Relaxed structures: Ge3Si5

In Ge3Si5, every Ge atom was replaced by C or Sn. Each began in the structure of Ge3Si5, and the atoms and the lattice relaxed within its symmetry.

Ge3Si5 (R3m), relaxed in PBE:
{"group": "R3m", "cell": {"a": 3.937, "c": 38.552}, "sites": [["Ge", "3a", 0, 0, 0.3128], ["Ge", "3a", 0, 0, 0.8113], ["Ge", "3a", 0, 0, 0.8759], ["Si", "3a", 0, 0, 0.0621], ["Si", "3a", 0, 0, 0.1236], ["Si", "3a", 0, 0, 0.3758], ["Si", "3a", 0, 0, 0.5637], ["Si", "3a", 0, 0, 0.6249]]}

C3Si5 (R3m), relaxed in PBE:
{"group": "R3m", "cell": {"a": 3.177, "c": 34.445}, "sites": [["C", "3a", 0, 0, 0.3089], ["C", "3a", 0, 0, 0.8222], ["C", "3a", 0, 0, 0.8693], ["Si", "3a", 0, 0, 0.0688], ["Si", "3a", 0, 0, 0.1369], ["Si", "3a", 0, 0, 0.3641], ["Si", "3a", 0, 0, 0.5554], ["Si", "3a", 0, 0, 0.6245]]}

Sn3Si5 (R3m), relaxed in PBE:
{"group": "R3m", "cell": {"a": 4.186, "c": 41.033}, "sites": [["Si", "3a", 0, 0, 0.0614], ["Si", "3a", 0, 0, 0.119], ["Si", "3a", 0, 0, 0.378], ["Si", "3a", 0, 0, 0.5672], ["Si", "3a", 0, 0, 0.6245], ["Sn", "3a", 0, 0, 0.3138], ["Sn", "3a", 0, 0, 0.8082], ["Sn", "3a", 0, 0, 0.8779]]}

Sn3Si5 (R3m), held on the lattice of Ge3Si5, relaxed in PBE:
{"group": "R3m", "cell": {"a": 3.938, "c": 38.53}, "sites": [["Si", "3a", 0, 0, 0.0602], ["Si", "3a", 0, 0, 0.1184], ["Si", "3a", 0, 0, 0.3792], ["Si", "3a", 0, 0, 0.5671], ["Si", "3a", 0, 0, 0.6248], ["Sn", "3a", 0, 0, 0.3149], ["Sn", "3a", 0, 0, 0.8082], ["Sn", "3a", 0, 0, 0.8772]]}
